Relaxed structures: LiB2C4

One point defect at a time was put into LiB2C4: B-on-Li antisite; C vacancy (site 1 of 3). The perfect cell has 28 atoms. Its lattice was held, and the atoms relaxed.

A neutral B-on-Li antisite in LiB2C4 (Amm2), 28-atom cell, relaxed in PBEsol (VASP):
{"group": "Amm2", "cell": {"a": 7.894, "b": 7.219, "c": 9.042}, "sites": [["B", "2a", 0, 0, 0.1517], ["B", "8f", 0.1726, 0.2256, 0.0749], ["B", "8f", 0.3323, 0.2421, 0.3278], ["C", "4d", 0, 0.206, 0.1684], ["C", "4d", 0, 0.237, 0.334], ["C", "4e", 0.5, 0.2468, 0.076], ["C", "4e", 0.5, 0.2472, 0.4161], ["C", "8f", 0.1591, 0.25, 0.4072], ["C", "8f", 0.3414, 0.2391, 0.1571], ["Li", "2a", 0, 0, 0.5146], ["Li", "2b", 0.5, 0, 0.2389], ["Li", "2b", 0.5, 0, 0.7378]]}

A neutral C vacancy (site 1 of 3) in LiB2C4 (Amm2), 28-atom cell, relaxed in PBEsol (VASP):
27
Lattice="-3.6096 0 4.5211 -3.6096 0 -4.5211 0 -7.8936 0" pbc="T T T"
Li -3.658 -4.007 -2.285
C -1.805 -7.823 -1.472
B -5.414 -5.331 -1.522
B -1.805 -5.27 -1.477
B -5.414 -2.62 -1.51
C -5.414 -0.005 -1.534
B -1.805 -2.56 -1.077
C -5.414 -6.658 -0.791
C -1.805 -6.601 -0.756
C -5.414 -1.265 -0.793
C -1.805 -1.17 -0.783
C -1.805 -3.961 -0.698
C -5.414 -3.935 -0.722
Li -3.564 -7.809 -0.093
C -5.414 -4.326 0.542
B -5.414 -1.028 0.642
B -5.414 -6.63 0.719
B -1.805 -6.572 0.786
C -1.805 -3.965 0.78
B -1.805 -1.34 0.78
C -5.414 -5.23 1.504
C -1.805 -5.203 1.485
C -1.805 -2.706 1.493
C -1.805 -0.005 1.543
C -5.414 -7.876 1.622
Li -3.561 -4.007 2.236
Li -3.655 -7.809 4.428
